Crystal record: BiSb3Se2Te4 (R3m)

The starting structure is that of BiSb3Te6 (R3m), with 1/3 of the Te replaced by Se in one ordered arrangement.

VASP relaxed the cell in PBE+D3(BJ), with PBE PAW potentials (Se, Sb, Te, Bi_d), a 450 eV cutoff, Gaussian smearing of 0.02 eV. A copy was also relaxed with the machine-learned potential PET-OMat-S+D3(BJ).

Computing times, on virtual CPUs of a shared server
Method | k-points | One run
PBE+D3(BJ) (VASP) | 6×6×6 | 81 s on 4 CPUs
revTPSS (VASP) | 6×6×6 | 12 min on 2 CPUs
PET-OMat-S+D3(BJ) | n/a | under 1 s on 1 CPU
One run is the wall time to compute the 10-atom cell from scratch, at fixed geometry with those k-points, plus any analysis of its bands, orbitals and charges, which differs between methods.

The crystal is trigonal (R3m). Its primitive cell in extended XYZ format, in Å:
10
Lattice="-4.2219 0 0 2.111 -3.6563 0 2.111 1.2188 19.5078" pbc="T T T"
Se 0 -2.438 13.297
Se 0 0 6.19
Sb 0 0 17.491
Sb 0 -2.438 1.96
Sb 0 0 11.833
Te -2.111 -1.219 3.694
Te 2.111 -1.219 15.755
Te 0 -2.438 19.479
Te 2.111 -1.219 9.853
Bi 0 -2.438 7.741

Bi has 3 Se at 2.89 and 3 Te at 3.23 Å.

Method | Formation energy (eV/atom) | Bulk modulus (GPa)
PBE+D3(BJ) | −0.191 | n/a
PET-OMat-S+D3(BJ) | −0.191 | 35

At 0 K, local-orbital LDA in the program CP2K finds no imaginary vibration at the zone centre.